Relaxed structures: PdNi3Ge2Si2

Biaxial strain was applied to PdNi3Ge2Si2 in the (001) plane. Positive strain is tensile. Indices refer to the conventional cell of the ordered crystal (Pm). The atoms and the rest of the lattice relaxed, so that the only stress is the imposed one.

PdNi3Ge2Si2 (Pm), relaxed in PBE (Quantum ESPRESSO):
{"group": "Pm", "cell": {"a": 5.57, "b": 3.324, "c": 5.916, "beta": 90.07}, "sites": [["Ge", "1a", 0.6831, 0, 0.9106], ["Ge", "1b", 0.7993, 0.5, 0.4395], ["Ni", "1a", 0.492, 0, 0.3135], ["Ni", "1b", 0.0151, 0.5, 0.805], ["Ni", "1b", 0.4715, 0.5, 0.6887], ["Pd", "1a", 0.0181, 0, 0.1867], ["Si", "1a", 0.1892, 0, 0.5848], ["Si", "1b", 0.3317, 0.5, 0.0711]]}

PdNi3Ge2Si2 (Pm), -1% biaxial strain in the (001) plane, relaxed in PBE (Quantum ESPRESSO):
{"group": "Pm", "cell": {"a": 5.513, "b": 3.291, "c": 5.984, "beta": 90.09}, "sites": [["Ge", "1a", 0.6832, 0, 0.912], ["Ge", "1b", 0.7999, 0.5, 0.4414], ["Ni", "1a", 0.4927, 0, 0.3126], ["Ni", "1b", 0.0138, 0.5, 0.805], ["Ni", "1b", 0.4725, 0.5, 0.6896], ["Pd", "1a", 0.0171, 0, 0.1874], ["Si", "1a", 0.1891, 0, 0.5828], ["Si", "1b", 0.3316, 0.5, 0.0693]]}

PdNi3Ge2Si2 (Pm), +1% biaxial strain in the (001) plane, relaxed in PBE (Quantum ESPRESSO):
{"group": "Pm", "cell": {"a": 5.625, "b": 3.357, "c": 5.848, "beta": 90.07}, "sites": [["Ge", "1a", 0.6831, 0, 0.9091], ["Ge", "1b", 0.7982, 0.5, 0.4375], ["Ni", "1a", 0.4913, 0, 0.3144], ["Ni", "1b", 0.0166, 0.5, 0.8048], ["Ni", "1b", 0.4704, 0.5, 0.688], ["Pd", "1a", 0.019, 0, 0.1861], ["Si", "1a", 0.1897, 0, 0.587], ["Si", "1b", 0.3317, 0.5, 0.0732]]}

PdNi3Ge2Si2 (Pm), +2% biaxial strain in the (001) plane, relaxed in PBE (Quantum ESPRESSO):
{"group": "Pm", "cell": {"a": 5.681, "b": 3.39, "c": 5.78, "beta": 90.09}, "sites": [["Ge", "1a", 0.683, 0, 0.9078], ["Ge", "1b", 0.797, 0.5, 0.4352], ["Ni", "1a", 0.4907, 0, 0.3151], ["Ni", "1b", 0.018, 0.5, 0.8043], ["Ni", "1b", 0.4698, 0.5, 0.6874], ["Pd", "1a", 0.0197, 0, 0.1856], ["Si", "1a", 0.1905, 0, 0.5893], ["Si", "1b", 0.3314, 0.5, 0.0753]]}

PdNi3Ge2Si2 (Pm), +2% biaxial strain in the (001) plane, other dimensions held, relaxed in PBE (Quantum ESPRESSO):
{"group": "Pm", "cell": {"a": 5.681, "b": 3.39, "c": 5.916, "beta": 90.08}, "sites": [["Ge", "1a", 0.6843, 0, 0.9097], ["Ge", "1b", 0.7966, 0.5, 0.4374], ["Ni", "1a", 0.4893, 0, 0.3133], ["Ni", "1b", 0.0191, 0.5, 0.8031], ["Ni", "1b", 0.4713, 0.5, 0.6896], ["Pd", "1a", 0.0183, 0, 0.187], ["Si", "1a", 0.1915, 0, 0.5867], ["Si", "1b", 0.3297, 0.5, 0.0732]]}
